Relaxed structures: ZrTiSi2

In ZrTiSi2, every Ti atom was replaced by V, Nb or Ta. Each began in the structure of ZrTiSi2, and the atoms and the lattice relaxed within its symmetry.

ZrVSi2 (Pmc21), relaxed in PBEsol (Quantum ESPRESSO):
{"group": "Pmc2_1", "cell": {"a": 3.684, "b": 5.043, "c": 6.554}, "sites": [["Si", "2a", 0, 0.4006, 0.0442], ["Si", "2b", 0.5, 0.1218, 0.9576], ["V", "2b", 0.5, 0.3699, 0.323], ["Zr", "2a", 0, 0.1179, 0.6752]]}

ZrVSi2 (Pmc21), held on the lattice of ZrTiSi2, relaxed in PBEsol (Quantum ESPRESSO):
{"group": "Pmc2_1", "cell": {"a": 3.698, "b": 5.136, "c": 6.737}, "sites": [["Si", "2a", 0, 0.4006, 0.0443], ["Si", "2b", 0.5, 0.1202, 0.9574], ["V", "2b", 0.5, 0.3679, 0.3221], ["Zr", "2a", 0, 0.1188, 0.6761]]}
